Relaxed structures: Mg2CdZnSe4

In Mg2CdZnSe4, every Mg atom was replaced by Be, Ca, Ni or Sn. Each began in the structure of Mg2CdZnSe4, and the atoms and the lattice relaxed within its symmetry.

Mg2CdZnSe4 (I-42m), relaxed in r2SCAN (VASP):
{"group": "I-42m", "cell": {"a": 5.939, "c": 11.746}, "sites": [["Cd", "2a", 0, 0, 0], ["Mg", "4d", 0, 0.5, 0.25], ["Se", "8i", 0.2357, 0.2357, 0.625], ["Zn", "2b", 0, 0, 0.5]]}

Mg2CdZnSe4 (I-42m), relaxed in PBEsol (Quantum ESPRESSO):
{"group": "I-42m", "cell": {"a": 5.909, "c": 11.71}, "sites": [["Cd", "2a", 0, 0, 0], ["Mg", "4d", 0, 0.5, 0.25], ["Se", "8i", 0.236, 0.236, 0.6237], ["Zn", "2b", 0, 0, 0.5]]}

Mg2CdZnSe4 (I-42m), relaxed in rev-vdW-DF2 (VASP):
{"group": "I-42m", "cell": {"a": 5.963, "c": 11.789}, "sites": [["Cd", "2a", 0, 0, 0], ["Mg", "4d", 0, 0.5, 0.25], ["Se", "8i", 0.2361, 0.2361, 0.6251], ["Zn", "2b", 0, 0, 0.5]]}

Mg2CdZnSe4 (I-42m), relaxed in vdW-DF2 (VASP):
{"group": "I-42m", "cell": {"a": 6.118, "c": 12.08}, "sites": [["Cd", "2a", 0, 0, 0], ["Mg", "4d", 0, 0.5, 0.25], ["Se", "8i", 0.2363, 0.2363, 0.6279], ["Zn", "2b", 0, 0, 0.5]]}

Mg2CdZnSe4 (I-42m), relaxed in revM06 (VASP):
{"group": "I-42m", "cell": {"a": 5.932, "c": 11.724}, "sites": [["Cd", "2a", 0, 0, 0], ["Mg", "4d", 0, 0.5, 0.25], ["Se", "8i", 0.2365, 0.2365, 0.6261], ["Zn", "2b", 0, 0, 0.5]]}

Mg2CdZnSe4 (I-42m), relaxed in LDA (SIESTA):
{"group": "I-42m", "cell": {"a": 5.896, "c": 11.63}, "sites": [["Cd", "2a", 0, 0, 0], ["Mg", "4d", 0, 0.5, 0.25], ["Se", "8i", 0.2374, 0.2374, 0.6237], ["Zn", "2b", 0, 0, 0.5]]}

Be2CdZnSe4 (I-42m), relaxed in PBEsol (Quantum ESPRESSO):
{"group": "I-42m", "cell": {"a": 5.446, "c": 11.171}, "sites": [["Be", "4d", 0, 0.5, 0.25], ["Cd", "2a", 0, 0, 0], ["Se", "8i", 0.2367, 0.2367, 0.6436], ["Zn", "2b", 0, 0, 0.5]]}

Be2CdZnSe4 (I-42m), relaxed in vdW-DF2 (VASP):
{"group": "I-42m", "cell": {"a": 5.634, "c": 11.66}, "sites": [["Be", "4d", 0, 0.5, 0.25], ["Cd", "2a", 0, 0, 0], ["Se", "8i", 0.2374, 0.2374, 0.6451], ["Zn", "2b", 0, 0, 0.5]]}

Ca2CdZnSe4 (I-42m), relaxed in PBEsol (Quantum ESPRESSO):
{"group": "I-42m", "cell": {"a": 6.105, "c": 12.616}, "sites": [["Ca", "4d", 0, 0.5, 0.25], ["Cd", "2a", 0, 0, 0], ["Se", "8i", 0.236, 0.236, 0.6102], ["Zn", "2b", 0, 0, 0.5]]}

Ca2CdZnSe4 (I-42m), relaxed in vdW-DF2 (VASP):
{"group": "I-42m", "cell": {"a": 6.391, "c": 12.878}, "sites": [["Ca", "4d", 0, 0.5, 0.25], ["Cd", "2a", 0, 0, 0], ["Se", "8i", 0.2359, 0.2359, 0.614], ["Zn", "2b", 0, 0, 0.5]]}

Ni2CdZnSe4 (I-42m), relaxed in PBEsol (Quantum ESPRESSO):
{"group": "I-42m", "cell": {"a": 5.637, "c": 10.715}, "sites": [["Cd", "2a", 0, 0, 0], ["Ni", "4d", 0, 0.5, 0.25], ["Se", "8i", 0.2354, 0.2354, 0.6447], ["Zn", "2b", 0, 0, 0.5]]}

Ni2CdZnSe4 (I-42m), relaxed in vdW-DF2 (VASP):
{"group": "I-42m", "cell": {"a": 5.899, "c": 11.401}, "sites": [["Cd", "2a", 0, 0, 0], ["Ni", "4d", 0, 0.5, 0.25], ["Se", "8i", 0.2362, 0.2362, 0.6432], ["Zn", "2b", 0, 0, 0.5]]}

Sn2CdZnSe4 (I-42m), unstable to distortion according to a learned potential, relaxed in PBEsol (Quantum ESPRESSO):
{"group": "I-42m", "cell": {"a": 6.08, "c": 13.191}, "sites": [["Cd", "2a", 0, 0, 0], ["Se", "8i", 0.2363, 0.2363, 0.6052], ["Sn", "4d", 0, 0.5, 0.25], ["Zn", "2b", 0, 0, 0.5]]}

Sn2CdZnSe4 (I-42m), unstable to distortion according to a learned potential, relaxed in rev-vdW-DF2 (VASP):
{"group": "I-42m", "cell": {"a": 6.157, "c": 13.333}, "sites": [["Cd", "2a", 0, 0, 0], ["Se", "8i", 0.2363, 0.2363, 0.6056], ["Sn", "4d", 0, 0.5, 0.25], ["Zn", "2b", 0, 0, 0.5]]}

Sn2CdZnSe4 (I-42m), unstable to distortion according to a learned potential, relaxed in vdW-DF2 (VASP):
{"group": "I-42m", "cell": {"a": 6.426, "c": 13.553}, "sites": [["Cd", "2a", 0, 0, 0], ["Se", "8i", 0.2364, 0.2364, 0.6065], ["Sn", "4d", 0, 0.5, 0.25], ["Zn", "2b", 0, 0, 0.5]]}

Sn2CdZnSe4 (I-42m), unstable to distortion according to a learned potential, relaxed in revM06 (VASP):
{"group": "I-42m", "cell": {"a": 6.112, "c": 13.504}, "sites": [["Cd", "2a", 0, 0, 0], ["Se", "8i", 0.2367, 0.2367, 0.6054], ["Sn", "4d", 0, 0.5, 0.25], ["Zn", "2b", 0, 0, 0.5]]}

Sn2CdZnSe4 (I-42m), unstable to distortion according to a learned potential, relaxed in LDA (SIESTA):
{"group": "I-42m", "cell": {"a": 6.063, "c": 13.189}, "sites": [["Cd", "2a", 0, 0, 0], ["Se", "8i", 0.2376, 0.2376, 0.6048], ["Sn", "4d", 0, 0.5, 0.25], ["Zn", "2b", 0, 0, 0.5]]}
